Relaxed structures from a DFT study of O on Se's site in ZnSe (F-43m)

They can include metastable forms and reference structures, such as a clean host or a free molecule. Learned potentials proposed many of the starting structures, and made any amorphous part.

A periodic cell (OSe26Zn27), relaxed in r2SCAN:
54
Lattice="-8.4998 0 8.4998 0 8.4998 8.4998 -8.4998 8.4998 0" pbc="T T T"
Zn -8.503 5.682 2.836
Zn -11.319 8.499 2.835
Se -4.253 4.243 4.244
Se -7.07 7.136 4.195
Se -9.862 9.926 4.196
Zn -8.502 2.843 5.682
Zn -2.83 2.836 5.665
Zn -11.331 5.671 5.665
Zn -5.667 5.677 5.663
Zn -14.159 8.5 5.678
Zn -8.502 8.501 5.653
Se -7.061 4.194 7.136
Se -9.913 7.08 7.084
Se -4.254 7.09 7.09
Se -12.796 9.928 7.134
Se -7.08 9.914 7.076
Se -9.909 12.745 7.09
Zn -11.316 2.842 8.494
Zn -14.16 5.681 8.494
Zn -8.501 5.653 8.493
Zn -2.83 5.677 8.503
Zn -11.342 8.501 8.494
Zn -5.676 8.515 8.51
Zn -8.49 11.329 8.505
Zn -16.783 8.714 8.71
Zn -14.368 11.127 8.703
Se -9.86 4.193 9.932
Se -12.799 7.133 9.926
Se -7.08 7.072 9.915
O -15.581 9.912 9.919
Se -9.92 9.916 9.916
Se -4.24 9.915 9.916
Se -12.801 12.693 9.898
Se -7.082 12.752 9.917
Se -9.857 15.636 9.904
Zn -14.374 8.712 11.119
Zn -16.795 11.133 11.13
Zn -11.332 5.675 11.33
Zn -8.486 8.515 11.32
Zn -11.346 11.344 11.336
Zn -5.673 11.329 11.324
Zn -14.159 14.154 11.335
Se -9.906 7.09 12.743
Se -12.803 9.901 12.693
Se -15.594 12.695 12.695
Se -9.913 12.746 12.749
Se -12.748 15.58 12.749
Se -7.08 9.915 12.757
Zn -8.495 5.675 14.166
Zn -11.332 8.508 14.165
Zn -14.16 11.343 14.151
Se -9.858 9.9 15.639
Se -12.747 12.747 15.583
Se -15.59 15.632 15.635

A periodic cell (OSe26Zn27, charge +2), relaxed in r2SCAN:
54
Lattice="-8.4998 0 8.4998 0 8.4998 8.4998 -8.4998 8.4998 0" pbc="T T T"
Zn -11.334 8.492 2.863
Zn -3.099 5.935 3.144
Zn -5.448 8.284 3.137
Zn -8.608 11.457 3.485
Se -4.211 4.175 4.247
Se -7.16 7.112 4.246
Se -9.996 9.835 4.468
Zn -5.622 5.712 5.579
Zn -2.877 8.45 5.583
Zn -5.663 0.005 5.658
Zn -11.317 5.66 5.678
Zn -8.495 8.454 5.846
Zn -11.398 11.333 5.864
Zn -5.609 11.327 5.854
Zn -8.492 14.231 5.861
Se -7.074 4.26 6.828
Se -4.258 7.084 7.055
Se -9.921 6.98 7.204
Se -12.863 9.895 7.202
Se -7.069 9.899 7.176
Se -9.939 12.77 7.176
Zn -8.512 0.267 8.431
Zn -5.946 2.838 8.434
Zn -8.304 5.59 8.407
Zn -2.746 11.144 8.411
Zn -11.306 8.533 8.516
Zn -5.642 8.474 8.546
Zn -8.509 11.337 8.547
Zn -5.698 14.136 8.517
Zn -2.878 5.714 8.552
O -7.729 2.054 9.159
Se -9.003 3.324 9.621
Se -7.08 7.023 9.932
Se -12.772 7.096 9.922
Se -9.934 9.917 9.942
Se -4.197 9.912 9.926
Se -12.9 12.7 9.85
Se -7.091 12.756 9.937
Se -9.881 15.729 9.863
Zn -11.395 11.386 11.243
Zn -8.547 14.225 11.241
Zn -8.487 8.504 11.284
Zn -5.672 11.321 11.282
Zn -14.14 14.167 11.357
Se -9.979 12.808 12.633
Se -7.054 9.883 12.691
Se -9.84 7.036 12.754
Se -12.778 9.99 12.755
Se -12.737 15.568 12.784
Se -15.483 12.827 12.975
Zn -8.536 11.364 13.94
Se -9.932 9.899 15.329
Se -12.642 12.752 15.709
Se -15.557 15.691 15.702

A periodic cell (OSe26Zn27, charge -2), relaxed in r2SCAN:
54
Lattice="-8.4998 0 8.4998 0 8.4998 8.4998 -8.4998 8.4998 0" pbc="T T T"
Zn -5.66 2.848 2.836
Zn -8.514 5.708 2.843
Zn -11.301 8.499 2.848
Se -7.066 7.129 4.209
Se -9.872 9.94 4.205
Se -4.244 4.257 4.254
Zn -8.516 8.5 5.635
Zn -8.501 2.852 5.715
Zn -11.331 5.669 5.664
Zn -5.702 5.678 5.661
Zn -14.149 8.499 5.694
Zn -11.33 11.297 5.665
Se -7.038 4.199 7.138
Se -9.907 7.073 7.089
Se -4.246 7.086 7.083
Se -12.79 9.939 7.123
Se -7.083 9.92 7.071
Se -9.918 12.759 7.076
Zn -11.283 2.853 8.497
Zn -8.502 5.622 8.495
Zn -14.154 5.707 8.484
Zn -11.361 8.501 8.481
Zn -5.665 8.511 8.497
Zn -8.504 11.349 8.491
Zn -11.326 14.177 8.539
Zn -14.4 11.062 8.742
Zn -16.74 8.736 8.756
Se -12.787 7.13 9.929
Se -7.08 7.074 9.914
O -15.574 9.898 9.92
Se -9.923 9.92 9.914
Se -4.236 9.92 9.917
Se -12.804 12.702 9.876
Se -7.082 12.762 9.916
Se -9.874 15.634 9.897
Se -9.857 4.198 9.959
Zn -14.413 8.734 11.081
Zn -16.751 11.063 11.095
Zn -11.336 5.678 11.294
Zn -8.498 8.509 11.332
Zn -11.378 11.355 11.332
Zn -14.16 14.126 11.336
Se -12.792 9.893 12.702
Se -15.618 12.701 12.693
Se -9.912 12.737 12.749
Se -12.753 15.574 12.744
Se -9.915 7.087 12.75
Se -7.08 9.921 12.76
Zn -14.162 11.354 14.118
Zn -11.331 8.542 14.166
Zn -16.956 14.178 14.169
Se -9.867 9.889 15.632
Se -12.746 12.739 15.583
Se -15.596 15.632 15.622

A periodic cell (OSe26Zn27, charge -1, atomic moments summing to 0.6 μB), relaxed in r2SCAN:
54
Lattice="-8.4998 0 8.4998 0 8.4998 8.4998 -8.4998 8.4998 0" pbc="T T T"
Zn -8.512 5.692 2.835
Zn -11.314 8.497 2.838
Se -4.249 4.249 4.245
Se -7.072 7.127 4.199
Se -9.871 9.931 4.197
Zn -8.512 8.498 5.639
Zn -8.504 2.844 5.695
Zn -5.689 5.671 5.659
Zn -14.157 8.496 5.681
Zn -11.336 11.31 5.66
Se -7.054 4.193 7.135
Se -9.911 7.072 7.082
Se -4.252 7.083 7.08
Se -12.797 9.929 7.126
Se -7.085 9.916 7.068
Se -9.919 12.749 7.076
Zn -11.301 2.844 8.492
Zn -8.505 5.633 8.492
Zn -14.159 5.692 8.483
Zn -11.354 8.496 8.482
Zn -5.675 8.511 8.498
Zn -8.501 11.338 8.494
Zn -11.332 14.173 8.515
Zn -16.769 8.717 8.727
Zn -14.392 11.083 8.725
Se -9.861 4.191 9.943
Se -12.797 7.13 9.925
Se -7.083 7.069 9.911
O -15.582 9.889 9.913
Se -9.927 9.915 9.909
Se -4.243 9.914 9.912
Se -12.805 12.693 9.881
Se -7.083 12.755 9.911
Se -9.871 15.632 9.896
Zn -14.4 8.721 11.094
Zn -16.771 11.085 11.103
Zn -11.336 5.673 11.305
Zn -8.496 8.509 11.32
Zn -11.365 11.348 11.33
Zn -5.67 11.335 11.326
Zn -14.164 14.133 11.33
Se -9.916 7.084 12.743
Se -12.799 9.894 12.693
Se -15.613 12.694 12.691
Se -9.915 12.739 12.747
Se -12.754 15.572 12.741
Se -7.084 9.913 12.753
Zn -14.164 11.346 14.127
Zn -11.334 8.521 14.162
Zn -16.98 14.173 14.162
Zn -11.335 14.167 14.162
Se -9.864 9.89 15.632
Se -12.75 12.738 15.58
Se -15.598 15.63 15.624

A periodic cell (OSe26Zn27), relaxed in r2SCAN:
54
Lattice="-8.4998 0 8.4998 0 8.4998 8.4998 -8.4998 8.4998 0" pbc="T T T"
Se -4.263 4.239 4.235
Se -7.123 7.101 4.213
Se -9.903 9.886 4.212
Zn -2.803 2.837 5.617
Zn -5.678 5.705 5.618
Zn -8.541 8.472 5.674
Zn -2.848 8.505 5.661
Se -7.129 4.258 7.052
Se -9.952 7.049 7.1
Se -4.265 7.079 7.081
Se -12.742 9.886 7.057
Se -7.106 9.895 7.073
Se -9.919 12.742 7.077
Zn -5.49 3.025 8.297
Zn -8.556 5.636 8.537
Zn -2.801 5.709 8.491
Zn -11.361 8.469 8.532
Zn -5.693 8.502 8.5
Zn -8.506 11.322 8.495
Zn -2.826 11.318 8.496
Zn -5.679 14.173 8.492
Zn -16.819 8.684 8.783
Se -12.838 7.125 9.94
Se -7.103 7.059 9.91
Se -9.932 9.903 9.912
Se -4.262 9.894 9.918
Se -7.103 12.739 9.917
Se -12.736 12.756 9.936
Se -9.897 15.604 9.934
Se -9.87 4.153 9.953
O -15.751 9.735 10.073
Zn -14.464 8.681 11.139
Zn -16.818 11.016 11.123
Zn -11.348 5.663 11.31
Zn -8.514 8.489 11.323
Zn -5.685 11.322 11.318
Zn -8.537 14.144 11.347
Zn -5.722 5.643 11.354
Zn -11.36 11.285 11.356
Zn -11.364 16.972 11.351
Se -9.928 7.069 12.744
Se -12.839 9.864 12.692
Se -7.101 9.9 12.745
Se -15.639 12.654 12.679
Se -9.949 12.714 12.764
Se -12.788 15.548 12.764
Zn -14.188 11.326 14.137
Zn -8.493 5.662 14.156
Zn -5.721 8.469 14.173
Zn -8.548 11.281 14.173
Zn -11.373 14.137 14.183
Se -12.781 12.71 15.595
Se -9.874 9.861 15.659
Se -15.625 15.625 15.654

A periodic cell (OSe26Zn27), relaxed in r2SCAN:
54
Lattice="-8.4998 0 8.4998 0 8.4998 8.4998 -8.4998 8.4998 0" pbc="T T T"
Zn -8.498 5.678 2.826
Zn -0.105 2.942 2.935
Se -4.248 4.242 4.242
Se -7.049 7.125 4.17
Se -9.914 9.892 4.248
Zn -8.457 8.475 5.645
Zn -8.494 2.83 5.682
Zn -2.86 2.833 5.693
Zn -5.675 5.664 5.658
Se -7.038 4.162 7.135
Se -9.887 7.059 7.06
Se -4.244 7.074 7.075
Se -12.779 9.901 7.114
Se -7.074 9.905 7.075
Se -9.91 12.743 7.083
Zn -8.457 5.647 8.464
Zn -11.318 8.48 8.472
Zn -5.662 8.496 8.495
Zn -8.491 11.328 8.5
Zn -11.331 14.165 8.506
Zn -16.722 8.696 8.695
Zn -14.368 11.044 8.699
O -15.45 9.77 9.783
Se -9.917 4.242 9.884
Se -12.781 7.111 9.895
Se -7.075 7.068 9.908
Se -9.914 9.902 9.903
Se -4.241 9.905 9.907
Se -12.804 12.661 9.872
Se -7.071 12.745 9.904
Se -9.839 15.628 9.88
Zn -14.362 8.693 11.051
Zn -11.359 5.697 11.322
Zn -8.488 8.508 11.319
Zn -11.348 11.332 11.323
Zn -5.67 11.327 11.322
Zn -14.135 14.147 11.29
Zn -11.315 16.974 11.291
Se -9.907 7.077 12.739
Se -12.797 9.871 12.666
Se -7.07 9.902 12.748
Se -9.897 12.722 12.73
Se -12.728 15.557 12.723
Se -15.555 12.742 12.75
Zn -14.134 11.291 14.144
Zn -11.309 14.148 14.142
Zn -11.327 8.506 14.155
Zn -16.992 14.199 14.193
Zn -14.141 16.981 14.152
Se -9.836 9.868 15.631
Se -12.728 12.719 15.559
Se -15.562 15.61 15.614
Zn -11.315 11.291 16.962
Zn -14.142 14.154 16.973

A periodic cell (OSe63Zn64), relaxed in r2SCAN:
128
Lattice="-11.333 0 11.333 0 11.333 11.333 -11.333 11.333 0" pbc="T T T"
Zn -5.664 5.669 0.003
Zn -11.336 8.516 2.836
Zn -14.151 11.331 2.835
Se -4.245 4.243 4.245
Se -7.087 7.086 4.245
Se -9.906 9.988 4.177
Se -12.678 12.758 4.178
Zn -8.508 8.537 5.629
Zn -14.131 14.16 5.631
Zn -5.665 0.004 5.668
Zn -11.329 5.669 5.669
Zn -5.667 5.668 5.666
Zn -14.165 8.502 5.665
Zn -11.335 11.331 5.651
Se -7.087 4.242 7.088
Se -9.903 7.081 7.083
Se -4.25 7.083 7.083
Se -12.746 9.918 7.08
Se -7.088 9.919 7.077
Se -9.916 12.749 7.073
Se -15.583 12.76 7.083
Se -12.745 15.576 7.078
Zn -11.335 2.836 8.518
Zn -8.505 5.633 8.534
Zn -14.165 5.666 8.501
Zn -2.833 5.668 8.5
Zn -17.001 8.502 8.501
Zn -11.329 8.498 8.498
Zn -5.667 8.502 8.5
Zn -19.831 11.332 8.516
Zn -14.169 11.337 8.497
Zn -8.504 11.338 8.497
Zn -17.034 14.16 8.534
Zn -11.329 14.163 8.497
Zn -5.664 14.162 8.497
Zn -8.504 17.003 8.497
Se -12.746 7.077 9.92
Se -7.088 7.077 9.922
Se -15.586 9.917 9.92
Se -9.915 9.915 9.916
Se -4.244 9.919 9.922
Se -12.749 12.749 9.916
Se -7.083 12.746 9.917
Se -15.587 15.576 9.921
Se -9.917 15.581 9.917
Se -12.745 18.42 9.921
Se -9.903 4.175 9.989
Se -18.488 12.759 9.989
Zn -14.149 2.836 11.33
Zn -11.335 5.649 11.33
Zn -19.83 8.516 11.33
Zn -14.168 8.498 11.337
Zn -8.505 8.498 11.337
Zn -17.015 11.331 11.33
Zn -11.333 11.334 11.332
Zn -5.664 11.338 11.337
Zn -14.169 14.163 11.337
Zn -8.5 14.168 11.332
Zn -17.034 16.965 11.338
Zn -11.329 17.003 11.337
Zn -14.129 19.871 11.341
Zn -20.044 13.954 11.545
Zn -22.447 11.552 11.552
Se -9.916 7.07 12.749
Se -7.083 9.915 12.749
Se -9.917 12.749 12.75
Se -4.239 12.748 12.749
Se -18.488 15.508 12.737
Se -12.749 15.581 12.748
Se -15.582 18.414 12.736
Se -9.916 18.424 12.75
Se -12.675 21.322 12.739
Se -12.676 4.176 12.762
Se -15.582 7.081 12.762
Se -12.749 9.915 12.751
Se -18.49 9.989 12.76
O -21.248 12.746 12.75
Se -15.592 12.748 12.75
Se -7.083 15.581 12.751
Zn -20.051 11.551 13.948
Zn -22.454 13.955 13.955
Zn -14.131 5.633 14.16
Zn -17.037 8.537 14.157
Zn -11.328 8.498 14.161
Zn -5.664 8.498 14.161
Zn -14.168 11.338 14.162
Zn -8.5 11.334 14.166
Zn -17.017 14.169 14.168
Zn -11.334 14.168 14.167
Zn -5.664 14.163 14.162
Zn -19.83 16.983 14.168
Zn -14.169 17.003 14.162
Zn -8.504 17.003 14.162
Se -18.49 12.736 15.508
Se -21.26 15.509 15.511
Se -12.744 7.077 15.578
Se -15.588 9.919 15.577
Se -9.916 9.914 15.583
Se -12.749 12.747 15.582
Se -7.083 12.749 15.583
Se -15.586 15.576 15.579
Se -9.915 15.582 15.583
Se -18.418 18.41 15.58
Se -12.746 18.418 15.58
Se -15.579 21.25 15.58
Zn -14.166 8.502 16.999
Zn -8.503 8.498 17.002
Zn -17.036 11.341 16.962
Zn -11.328 11.338 17.001
Zn -19.83 14.169 16.982
Zn -14.169 14.162 17.002
Zn -8.504 14.163 17.002
Zn -22.66 16.966 16.964
Zn -17.001 16.998 16.998
Se -12.743 9.919 18.421
Se -15.582 12.733 18.416
Se -9.917 12.748 18.426
Se -18.419 15.577 18.413
Se -12.746 15.577 18.42
Se -21.262 18.415 18.416
Se -15.582 18.414 18.416
Se -18.42 21.251 18.421
Zn -14.129 11.34 19.869
Zn -22.657 19.871 19.87
Se -12.675 12.735 21.324
Se -15.579 15.577 21.253
Se -18.419 18.418 21.253
Se -21.259 21.322 21.324

A periodic cell (OSe63Zn64, charge -1, atomic moments summing to 0.6 μB), relaxed in r2SCAN:
128
Lattice="-11.333 0 11.333 0 11.333 11.333 -11.333 11.333 0" pbc="T T T"
Zn -5.659 2.828 2.83
Zn -11.336 8.525 2.836
Zn -14.139 11.328 2.837
Se -4.242 4.241 4.246
Se -7.089 7.089 4.244
Se -9.905 9.979 4.183
Se -12.682 12.759 4.181
Zn -8.521 8.539 5.627
Zn -11.338 11.329 5.638
Zn -14.128 14.141 5.628
Zn -8.503 2.828 5.675
Zn -11.332 5.668 5.672
Zn -5.671 5.664 5.663
Zn -14.164 8.499 5.664
Zn -16.995 11.331 5.671
Se -7.087 4.242 7.092
Se -9.907 7.081 7.083
Se -4.25 7.084 7.083
Se -12.745 9.914 7.08
Se -7.09 9.921 7.076
Se -9.917 12.745 7.072
Se -15.583 12.755 7.083
Se -12.745 15.575 7.075
Zn -11.334 2.834 8.533
Zn -8.521 5.627 8.538
Zn -14.163 5.661 8.503
Zn -17.001 8.499 8.502
Zn -11.333 8.492 8.497
Zn -5.671 8.504 8.503
Zn -19.828 11.329 8.528
Zn -14.172 11.331 8.494
Zn -8.507 11.337 8.494
Zn -17.038 14.141 8.538
Zn -11.33 14.162 8.491
Zn -14.163 16.997 8.503
Se -12.745 7.073 9.922
Se -7.089 7.073 9.923
Se -15.586 9.914 9.921
Se -9.916 9.912 9.918
Se -4.243 9.92 9.924
Se -12.75 12.747 9.915
Se -7.085 12.746 9.918
Se -15.591 15.575 9.921
Se -9.918 15.581 9.917
Se -12.745 18.423 9.922
Se -9.898 4.176 9.986
Se -18.484 12.76 9.985
Zn -14.134 2.834 11.332
Zn -11.335 5.63 11.331
Zn -16.994 5.669 11.334
Zn -19.83 8.526 11.33
Zn -14.169 8.492 11.333
Zn -8.506 8.491 11.339
Zn -17.028 11.329 11.329
Zn -11.336 11.331 11.33
Zn -5.661 11.338 11.339
Zn -14.175 14.161 11.336
Zn -8.5 14.168 11.332
Zn -11.33 17.008 11.336
Zn -17.038 16.96 11.355
Zn -14.127 19.872 11.355
Zn -22.428 11.56 11.571
Zn -20.066 13.922 11.569
Se -9.916 7.066 12.75
Se -7.084 9.912 12.749
Se -15.594 12.746 12.749
Se -9.916 12.745 12.749
Se -18.485 15.509 12.733
Se -12.749 15.58 12.747
Se -15.583 18.413 12.74
Se -12.682 21.313 12.737
Se -12.68 4.176 12.769
Se -15.583 7.081 12.761
Se -12.748 9.912 12.75
Se -18.484 9.981 12.762
O -21.247 12.731 12.752
Se -4.239 12.746 12.751
Se -7.083 15.58 12.751
Se -9.916 18.423 12.75
Zn -20.069 11.561 13.93
Zn -22.431 13.923 13.933
Zn -14.129 5.627 14.146
Zn -17.04 8.539 14.145
Zn -11.327 8.49 14.161
Zn -14.172 11.337 14.159
Zn -8.499 11.33 14.168
Zn -17.03 14.167 14.168
Zn -11.334 14.168 14.166
Zn -19.83 16.964 14.168
Zn -14.171 17.002 14.165
Zn -8.504 17.006 14.162
Zn -16.997 19.826 14.166
Se -18.483 12.73 15.515
Se -21.266 15.51 15.514
Se -12.744 7.073 15.578
Se -15.59 9.92 15.576
Se -9.916 9.912 15.583
Se -12.748 12.746 15.581
Se -7.083 12.746 15.583
Se -15.586 15.574 15.579
Se -9.915 15.579 15.583
Se -18.42 18.407 15.579
Se -12.745 18.414 15.58
Se -15.579 21.247 15.58
Zn -14.163 8.505 16.996
Zn -11.327 11.338 17.005
Zn -17.038 11.351 16.961
Zn -19.832 14.166 16.967
Zn -14.169 14.165 17.003
Zn -22.645 16.96 16.961
Zn -17.003 16.995 16.996
Zn -19.832 19.826 17.003
Se -12.742 9.92 18.424
Se -15.583 12.738 18.416
Se -9.916 12.746 18.428
Se -18.42 15.574 18.412
Se -12.745 15.573 18.421
Se -21.259 18.414 18.416
Se -15.583 18.41 18.416
Se -18.42 21.247 18.421
Zn -16.997 14.165 19.83
Zn -19.834 17.002 19.827
Zn -14.128 11.351 19.871
Zn -22.644 19.871 19.872
Se -12.681 12.728 21.318
Se -15.578 15.574 21.254
Se -18.419 18.415 21.254
Se -21.261 21.313 21.317

A periodic cell (OSe26Zn27), relaxed in HSE06:
54
Lattice="-8.4998 0 8.4998 0 8.4998 8.4998 -8.4998 8.4998 0" pbc="T T T"
Zn -8.503 5.682 2.836
Zn -11.319 8.499 2.835
Se -4.253 4.243 4.244
Se -7.07 7.136 4.195
Se -9.862 9.926 4.196
Zn -8.502 2.843 5.682
Zn -2.83 2.836 5.665
Zn -11.331 5.671 5.665
Zn -5.667 5.677 5.663
Zn -14.159 8.5 5.678
Zn -8.502 8.501 5.653
Se -7.061 4.194 7.136
Se -9.913 7.08 7.084
Se -4.254 7.09 7.09
Se -12.796 9.928 7.134
Se -7.08 9.914 7.076
Se -9.909 12.745 7.09
Zn -11.316 2.842 8.494
Zn -14.16 5.681 8.494
Zn -8.501 5.653 8.493
Zn -2.83 5.677 8.503
Zn -11.342 8.501 8.494
Zn -5.676 8.515 8.51
Zn -8.49 11.329 8.505
Zn -16.783 8.714 8.71
Zn -14.368 11.127 8.703
Se -9.86 4.193 9.932
Se -12.799 7.133 9.926
Se -7.08 7.072 9.915
O -15.581 9.912 9.919
Se -9.92 9.916 9.916
Se -4.24 9.915 9.916
Se -12.801 12.693 9.898
Se -7.082 12.752 9.917
Se -9.857 15.636 9.904
Zn -14.374 8.712 11.119
Zn -16.795 11.133 11.13
Zn -11.332 5.675 11.33
Zn -8.486 8.515 11.32
Zn -11.346 11.344 11.336
Zn -5.673 11.329 11.324
Zn -14.159 14.154 11.335
Se -9.906 7.09 12.743
Se -12.803 9.901 12.693
Se -15.594 12.695 12.695
Se -9.913 12.746 12.749
Se -12.748 15.58 12.749
Se -7.08 9.915 12.757
Zn -8.495 5.675 14.166
Zn -11.332 8.508 14.165
Zn -14.16 11.343 14.151
Se -9.858 9.9 15.639
Se -12.747 12.747 15.583
Se -15.59 15.632 15.635

A periodic cell (OSe26Zn27, charge -1, net moment 1 μB), relaxed in HSE06:
54
Lattice="-8.4998 0 8.4998 0 8.4998 8.4998 -8.4998 8.4998 0" pbc="T T T"
Zn -8.512 5.692 2.835
Zn -11.314 8.497 2.838
Se -4.249 4.249 4.245
Se -7.072 7.127 4.199
Se -9.871 9.931 4.197
Zn -8.512 8.498 5.639
Zn -8.504 2.844 5.695
Zn -5.689 5.671 5.659
Zn -14.157 8.496 5.681
Zn -11.336 11.31 5.66
Se -7.054 4.193 7.135
Se -9.911 7.072 7.082
Se -4.252 7.083 7.08
Se -12.797 9.929 7.126
Se -7.085 9.916 7.068
Se -9.919 12.749 7.076
Zn -11.301 2.844 8.492
Zn -8.505 5.633 8.492
Zn -14.159 5.692 8.483
Zn -11.354 8.496 8.482
Zn -5.675 8.511 8.498
Zn -8.501 11.338 8.494
Zn -11.332 14.173 8.515
Zn -16.769 8.717 8.727
Zn -14.392 11.083 8.725
Se -9.861 4.191 9.943
Se -12.797 7.13 9.925
Se -7.083 7.069 9.911
O -15.582 9.889 9.913
Se -9.927 9.915 9.909
Se -4.243 9.914 9.912
Se -12.805 12.693 9.881
Se -7.083 12.755 9.911
Se -9.871 15.632 9.896
Zn -14.4 8.721 11.094
Zn -16.771 11.085 11.103
Zn -11.336 5.673 11.305
Zn -8.496 8.509 11.32
Zn -11.365 11.348 11.33
Zn -5.67 11.335 11.326
Zn -14.164 14.133 11.33
Se -9.916 7.084 12.743
Se -12.799 9.894 12.693
Se -15.613 12.694 12.691
Se -9.915 12.739 12.747
Se -12.754 15.572 12.741
Se -7.084 9.913 12.753
Zn -14.164 11.346 14.127
Zn -11.334 8.521 14.162
Zn -16.98 14.173 14.162
Zn -11.335 14.167 14.162
Se -9.864 9.89 15.632
Se -12.75 12.738 15.58
Se -15.598 15.63 15.624

A periodic cell (OSe26Zn27, charge +2), relaxed in HSE06:
54
Lattice="-8.4998 0 8.4998 0 8.4998 8.4998 -8.4998 8.4998 0" pbc="T T T"
Zn -11.327 8.489 2.862
Zn -3.096 5.931 3.143
Zn -5.455 8.293 3.133
Zn -8.606 11.449 3.485
Se -4.22 4.165 4.244
Se -7.165 7.103 4.247
Se -10.006 9.834 4.478
Zn -5.622 5.708 5.581
Zn -2.875 8.45 5.585
Zn -11.317 5.663 5.678
Zn -8.493 8.453 5.844
Zn -11.402 11.339 5.869
Zn -5.606 11.324 5.858
Zn -8.493 14.237 5.864
Se -7.079 4.258 6.83
Se -4.26 7.086 7.056
Se -9.917 6.982 7.205
Se -12.866 9.899 7.202
Se -7.073 9.9 7.178
Se -9.934 12.771 7.177
Zn -8.518 0.268 8.438
Zn -5.943 2.844 8.441
Zn -8.303 5.591 8.412
Zn -2.752 11.138 8.415
Zn -2.878 5.713 8.544
Zn -11.308 8.535 8.513
Zn -5.64 8.476 8.544
Zn -8.51 11.338 8.548
Zn -5.7 14.137 8.512
O -7.72 2.047 9.164
Se -8.986 3.306 9.605
Se -12.897 12.712 9.85
Se -7.074 7.026 9.93
Se -12.774 7.096 9.917
Se -9.934 9.918 9.939
Se -4.198 9.904 9.931
Se -7.094 12.762 9.934
Se -9.885 15.722 9.856
Zn -11.394 11.388 11.239
Zn -8.553 14.224 11.24
Zn -8.481 8.507 11.279
Zn -5.678 11.316 11.276
Zn -14.143 14.166 11.36
Se -9.983 12.809 12.635
Se -7.051 9.879 12.693
Se -9.832 7.047 12.751
Se -12.769 9.996 12.755
Se -12.736 15.571 12.778
Se -15.481 12.828 12.984
Zn -8.535 11.364 13.937
Zn -5.663 8.5 14.16
Se -9.93 9.905 15.329
Se -12.638 12.752 15.708
Se -15.564 15.697 15.707

A periodic cell (OSe26Zn27, charge -2), relaxed in HSE06:
54
Lattice="-8.4998 0 8.4998 0 8.4998 8.4998 -8.4998 8.4998 0" pbc="T T T"
Zn -5.66 2.854 2.839
Zn -8.512 5.71 2.843
Zn -11.298 8.501 2.845
Se -7.061 7.124 4.214
Se -9.876 9.943 4.21
Se -4.241 4.264 4.256
Zn -8.514 8.501 5.631
Zn -8.498 2.851 5.713
Zn -11.333 5.672 5.665
Zn -5.703 5.677 5.664
Zn -14.149 8.5 5.7
Zn -11.33 11.299 5.665
Se -7.04 4.203 7.132
Se -9.905 7.074 7.09
Se -4.242 7.085 7.076
Se -12.785 9.945 7.12
Se -7.083 9.919 7.074
Se -9.921 12.764 7.076
Zn -11.282 2.85 8.5
Zn -8.499 5.621 8.498
Zn -14.153 5.711 8.483
Zn -11.365 8.501 8.481
Zn -5.662 8.507 8.494
Zn -8.506 11.353 8.489
Zn -11.329 14.178 8.539
Zn -14.404 11.055 8.748
Zn -16.738 8.737 8.76
Se -12.783 7.124 9.935
Se -7.081 7.079 9.917
O -15.573 9.892 9.921
Se -9.923 9.92 9.91
Se -4.242 9.92 9.92
Se -12.796 12.703 9.875
Se -7.08 12.763 9.914
Se -9.877 15.627 9.895
Se -9.863 4.203 9.958
Zn -14.415 8.736 11.079
Zn -16.747 11.055 11.09
Zn -11.332 5.678 11.294
Zn -8.503 8.509 11.334
Zn -11.378 11.352 11.332
Zn -14.162 14.122 11.332
Se -12.786 9.892 12.71
Se -15.62 12.705 12.699
Se -12.754 15.576 12.74
Se -9.918 7.085 12.755
Se -7.077 9.917 12.757
Se -9.914 12.739 12.75
Zn -14.165 11.353 14.117
Zn -11.33 8.543 14.165
Zn -16.957 14.176 14.168
Se -9.871 9.89 15.623
Se -12.746 12.737 15.584
Se -15.603 15.627 15.618

A periodic cell (OSe26Zn27, charge +2), relaxed in DD-RSH-CAM:
54
Lattice="-8.4998 0 8.4998 0 8.4998 8.4998 -8.4998 8.4998 0" pbc="T T T"
Zn -11.33 8.492 2.872
Zn -3.074 5.911 3.103
Zn -5.485 8.322 3.097
Zn -8.609 11.455 3.51
Se -4.206 4.168 4.232
Se -7.168 7.114 4.238
Se -10.008 9.825 4.492
Zn -5.621 5.705 5.566
Zn -5.662 0.005 5.658
Zn -11.314 5.655 5.683
Zn -8.492 8.439 5.854
Zn -11.415 11.337 5.871
Zn -5.59 11.325 5.866
Zn -8.491 14.246 5.87
Se -7.078 4.255 6.823
Se -4.258 7.087 7.037
Se -9.916 6.969 7.219
Se -12.874 9.902 7.215
Se -7.068 9.9 7.176
Se -9.941 12.774 7.171
Zn -8.309 5.569 8.426
Zn -2.733 11.141 8.427
Zn -8.503 0.29 8.453
Zn -5.968 2.832 8.454
Zn -2.883 5.718 8.543
Zn -11.308 8.533 8.511
Zn -5.636 8.467 8.54
Zn -8.512 11.338 8.543
Zn -5.7 14.136 8.513
O -7.732 2.058 9.186
Se -8.967 3.287 9.623
Se -12.911 12.709 9.839
Se -7.076 7.021 9.928
Se -12.779 7.104 9.912
Se -9.936 9.922 9.941
Se -4.195 9.906 9.925
Se -7.094 12.758 9.936
Se -9.886 15.741 9.85
Zn -11.402 11.39 11.235
Zn -8.553 14.231 11.234
Zn -8.482 8.503 11.278
Zn -5.672 11.314 11.278
Zn -14.147 14.161 11.367
Se -9.984 12.814 12.624
Se -9.83 7.032 12.739
Se -7.054 9.882 12.688
Se -12.778 9.998 12.746
Se -12.737 15.567 12.787
Se -15.471 12.836 13
Zn -8.538 11.365 13.933
Zn -11.369 8.447 14.068
Se -9.926 9.902 15.325
Se -12.628 12.753 15.726
Se -15.559 15.707 15.713
